Relaxed structures: PdNb2O3S3

Sheets with different numbers of layers were taken from layered PdNb2O3S3, stacked as in the bulk. Each sheet stands free in vacuum, and its atoms and in-plane lattice relaxed.

A sheet of PdNb2O3S3 (Cm), 1 layer, relaxed in PBE+D3(BJ) (VASP):
9
Lattice="3.0536 0 0 -1.5268 8.4217 0 0 0 16.1472" pbc="T T F"
S 1.527 4.325 6.48
S 0 1.727 6.713
O 1.527 6.924 6.909
Nb 0 5.845 7.752
Pd 0 0.008 8.251
Nb 1.527 2.644 8.438
O 0 4.031 8.839
O 0 1.683 9.451
S 1.527 6.499 9.634

A sheet of PdNb2O3S3 (Cm), 2 layers, relaxed in PBE+D3(BJ) (VASP):
18
Lattice="3.0525 0 0 -1.5262 8.4233 0 0 0 21.6456" pbc="T T F"
S 1.526 4.329 6.461
S 0 1.727 6.689
O 1.526 6.924 6.889
Nb 0 5.848 7.738
Pd 0 0.008 8.229
Nb 1.526 2.647 8.412
O 0 4.033 8.813
O 0 1.679 9.42
S 1.526 6.505 9.617
S 0 3.326 12.016
S 1.526 0.712 12.22
O 0 5.915 12.441
Nb 1.526 4.84 13.282
Pd 0 7.425 13.769
Nb 0 1.634 13.947
O 1.526 3.02 14.357
O 1.526 0.675 14.963
S 0 5.498 15.163
